Relaxed structures from a DFT study of Sc on Nb's site in Nb2O5 (C2/c)

They can include metastable forms and reference structures, such as a clean host or a free molecule. Learned potentials proposed many of the starting structures, and made any amorphous part.

A periodic cell (Nb19O50Sc, charge -2), relaxed in DD-RSH-CAM:
70
Lattice="6.3972 -7.3394 0.0298 -7.8231 -2.4465 5.3619 -4.9713 -7.3394 -5.4214" pbc="T T T"
Nb -0.689 -13.513 -4.08
O -5.431 -6.832 -4.073
Nb -3.525 -11.073 -4.027
Sc -3.513 -6.157 -3.983
O -1.74 -15.023 -3.384
O -1.732 -10.106 -3.408
O 2.142 -11.919 -2.77
O -4.212 -9.521 -2.808
O -0.744 -12.483 -2.607
O -7.139 -10.036 -2.642
O -0.768 -7.585 -2.617
O -3.215 -11.882 -2.047
O 3.156 -9.44 -2.007
O -3.228 -7.026 -1.977
O -6.071 -12.768 -1.414
Nb -1.496 -11.04 -1.402
O 0.327 -10.37 -1.353
Nb -7.829 -8.521 -1.409
O -6.026 -7.929 -1.366
Nb -1.462 -6.081 -1.372
Nb -4.317 -13.544 -1.296
Nb 2.116 -10.957 -1.324
Nb -4.22 -8.537 -1.341
Nb 2.155 -6.082 -1.315
O 0.357 -5.495 -1.343
O -8.811 -11.936 -0.752
O -2.383 -14.342 -0.685
O -2.444 -9.455 -0.683
O 3.95 -7.015 -0.672
O -2.444 -4.567 -0.693
O -4.896 -14.899 -0.267
O -4.917 -10.028 -0.103
O 1.481 -7.617 -0.115
O -4.928 -5.133 -0.11
O 1.473 -2.72 -0.074
O -7.834 -9.523 0.046
O -7.861 -14.433 0.052
O -1.46 -11.958 0.104
O -1.463 -7.074 0.096
O -1.481 -2.191 0.077
O -10.255 -10.215 0.546
O -3.951 -12.547 0.673
O -3.954 -7.648 0.684
O 2.4 -5.218 0.658
O -3.949 -2.759 0.693
O -6.75 -11.631 1.286
Nb -8.606 -11.025 1.275
Nb -4.977 -11.042 1.35
Nb -2.16 -8.6 1.306
O -6.749 -6.734 1.328
Nb -8.567 -6.142 1.298
O -0.372 -4.289 1.333
Nb -2.176 -3.694 1.32
O -0.357 -9.185 1.356
Nb 1.451 -8.558 1.388
Nb -4.962 -6.125 1.359
O -3.147 -10.096 2.01
O -9.482 -7.624 2.01
O -3.15 -5.216 1.995
O 0.776 -7.064 2.548
O -5.639 -9.533 2.579
O -5.61 -4.661 2.61
O -2.178 -7.59 2.768
O -8.576 -5.118 2.755
O -4.666 -7.031 3.354
O -4.66 -2.127 3.363
Nb -2.876 -10.981 4.009
O -1.065 -10.382 4.047
Nb -2.859 -6.091 4.009
Nb -5.658 -3.63 4.084

A periodic cell (Nb19O50Sc, charge -1, net moment 1 μB), relaxed in DD-RSH-CAM:
70
Lattice="6.3972 -7.3394 0.0298 -7.8231 -2.4465 5.3619 -4.9713 -7.3394 -5.4214" pbc="T T T"
Nb -0.698 -13.512 -4.07
Nb -3.516 -11.026 -4.073
O -5.437 -6.823 -4.062
Sc -3.514 -6.24 -3.878
O -1.752 -15.013 -3.376
O -1.738 -10.104 -3.405
O 2.141 -11.923 -2.783
O -4.21 -9.508 -2.812
O -0.77 -12.467 -2.599
O -7.155 -10.035 -2.626
O -0.775 -7.583 -2.615
O -3.239 -11.863 -2.053
O 3.168 -9.444 -2.004
O -3.234 -7.036 -1.943
Nb -4.209 -13.392 -1.412
O -6.021 -12.866 -1.352
Nb -1.415 -10.988 -1.392
Nb -7.828 -8.539 -1.421
O -6.046 -7.925 -1.362
Nb -1.434 -6.083 -1.361
Nb 2.163 -10.978 -1.328
O 0.362 -10.346 -1.325
Nb -4.231 -8.555 -1.322
Nb 2.163 -6.087 -1.315
O 0.367 -5.486 -1.334
O -8.806 -11.936 -0.757
O -2.523 -14.378 -0.693
O -2.442 -9.46 -0.687
O 3.948 -7.01 -0.661
O -2.437 -4.563 -0.685
O -4.88 -14.962 -0.273
O -4.923 -10.042 -0.107
O 1.484 -7.608 -0.112
O -4.918 -5.138 -0.115
O 1.462 -2.709 -0.119
O -7.84 -9.52 0.043
O -7.862 -14.434 0.066
O -1.478 -11.983 0.065
O -1.458 -7.074 0.105
O -1.477 -2.189 0.082
O -10.259 -10.213 0.542
O -3.957 -12.548 0.669
O -3.956 -7.655 0.694
O 2.403 -5.197 0.668
O -3.943 -2.757 0.692
O -6.756 -11.627 1.292
Nb -8.602 -11.018 1.268
Nb -2.164 -8.595 1.32
O -6.765 -6.726 1.303
Nb -8.596 -6.146 1.307
Nb -2.165 -3.699 1.324
Nb -4.978 -11.051 1.357
O -0.355 -9.184 1.353
Nb 1.449 -8.581 1.372
Nb -4.974 -6.127 1.355
O -0.361 -4.279 1.358
O -3.152 -10.099 2.009
O -9.5 -7.635 2.022
O -3.131 -5.214 1.996
O 0.769 -7.02 2.528
O -5.638 -9.532 2.582
O -5.605 -4.654 2.596
O -2.176 -7.597 2.783
O -8.576 -5.123 2.754
O -4.675 -2.111 3.342
O -4.653 -7.022 3.361
Nb -2.873 -10.974 4.017
O -1.066 -10.375 4.034
Nb -2.872 -6.11 4.02
Nb -5.661 -3.607 4.061
